Orthorhombic Ca2Sc2O5 from first principles

Ca2Sc2O5 was derived from Ca2In2O5 (Ima2; itself made from Sr2Fe2O5 by substitution) by replacing In by Sc.

Method
PBE: plane-wave DFT, gave the structure
HSE06+D3(BJ)-ATM: hybrid DFT, at the PBE geometry
SevenNet-0: machine-learned potential, relaxed for itself

Computing times, on virtual CPUs of a shared Intel Xeon (Granite Rapids) server
Method | k-points | One run
PBE | 4×4×4 | 38 s on 1 CPU
r2SCAN | 4×4×4 | 53 s on 1 CPU
HSE06+D3(BJ)-ATM | 2×2×2 | 2.1 min on 1 CPU
SevenNet-0 | n/a | under 1 s on 1 CPU
One run is the wall time to compute the 18-atom cell from scratch, at fixed geometry with those k-points, plus any analysis of its bands, orbitals and charges, which differs between methods.

Structure
The crystal is orthorhombic (Ima2). Its primitive cell in POSCAR format:
Ca2Sc2O5
1.0
0 0 -5.719
-5.8527 0 0
-2.9264 7.4596 -2.8595
O Ca Sc
10 4 4
Direct
0.7626 0.7691 0.954
0.7166 0.2309 0.046
0.2626 0.7769 0.954
0.2166 0.2231 0.046
0.8022 0.7655 0.2814
0.0836 0.2345 0.7186
0.3022 0.4531 0.2814
0.5836 0.5469 0.7186
0.1477 0.8715 0.5
0.6477 0.1285 0.5
0.4108 0.8651 0.2157
0.6265 0.1349 0.7843
0.9108 0.4192 0.2157
0.1265 0.5808 0.7843
0.9932 0 0
0.4932 0.5 0
0.7929 0.811 0.5
0.2929 0.189 0.5

Ca has 7 O at 2.31 to 2.83 Å.

Properties
Property | Method and value
Band gap (eV) | PBE gives 3.65, HSE06+D3(BJ)-ATM gives 5.13
Formation energy (eV/atom) | PBE gives −3.211, SevenNet-0 gives −3.262
Volume per atom (Å³) | PBE gives 13.87, SevenNet-0 gives 13.97
Harmonic-mean electron mass (m_e) | PBE gives 0.607
Highest TO phonon at Γ (cm⁻¹) | PBE gives 708, SevenNet-0 gives 709

In PBE the gap is direct; the valence edge is mainly O p.

Stability
At 0 K, PBE finds it unstable, with imaginary vibration at the zone centre (down to 102i cm⁻¹).